Ga4PAsBi2 (Cm)

This crystal was modelled from Ga4PAsSb2 (Cm; itself made from In2AsSb by substitution) by replacing Sb by Bi.

Our DFT code relaxed the cell in r2SCAN, with our DFT code's soft PAW datasets, plane waves to 500 eV, Gaussian smearing of 0.1 eV. That geometry also served for LDA (VASP). A copy was also relaxed with PBEsol (our DFT code) and the machine-learned potential PET-OMat-S.

Computing times, on virtual CPUs of a shared Intel Xeon (Granite Rapids) server
Method | k-points | One run
r2SCAN (our DFT code) | 10×10×5 | 2.3 min on 8 CPUs
r2SCAN (VASP) | 10×10×5 | not given
PBEsol (our DFT code) | 10×10×5 | 2.8 min on 8 CPUs
LDA (VASP) | 10×10×5 | not given
PET-OMat-S | n/a | under 1 s on 1 CPU
One run is the wall time to compute the 8-atom cell from scratch, at fixed geometry with those k-points, plus any analysis of its bands, orbitals and charges, which differs between methods.

The formation energy's elemental references include orthorhombic P. The density of states is a broadened average over interpolated bands, and can be 20% or more from the value at the Fermi level itself.

The crystal is monoclinic (Cm). Its primitive cell in JSON:
{"lattice_angstrom": [[-7.0247, -2.1031, -0.0097], [-7.0247, 2.1031, -0.0097], [1.2712, 0.0, -7.1764]], "species": ["P", "Ga", "Ga", "Ga", "Ga", "As", "Bi", "Bi"], "fractional": [[0.6875, 0.6875, 0.5623], [0.0099, 0.0099, 0.0045], [0.738, 0.738, 0.2539], [0.5171, 0.5171, 0.5045], [0.238, 0.238, 0.7382], [0.187, 0.187, 0.0625], [0.9365, 0.9365, 0.3158], [0.4359, 0.4359, 0.8084]]}

Property | Method and value
Formation energy (eV/atom) | r2SCAN gives −0.150, PBEsol gives −0.058, PET-OMat-S gives −0.076
Volume per atom (Å³) | r2SCAN gives 26.51, PBEsol gives 26.29, PET-OMat-S gives 27.82
Bulk modulus (GPa) | PET-OMat-S gives 45
Density of states within 0.4 eV of E_F (states/eV per atom) | r2SCAN gives 0.10, PBEsol gives 0.14, LDA gives 0.14

It has no band gap in r2SCAN.

At 0 K, PET-OMat-S finds no imaginary vibration in a supercell of 64 atoms.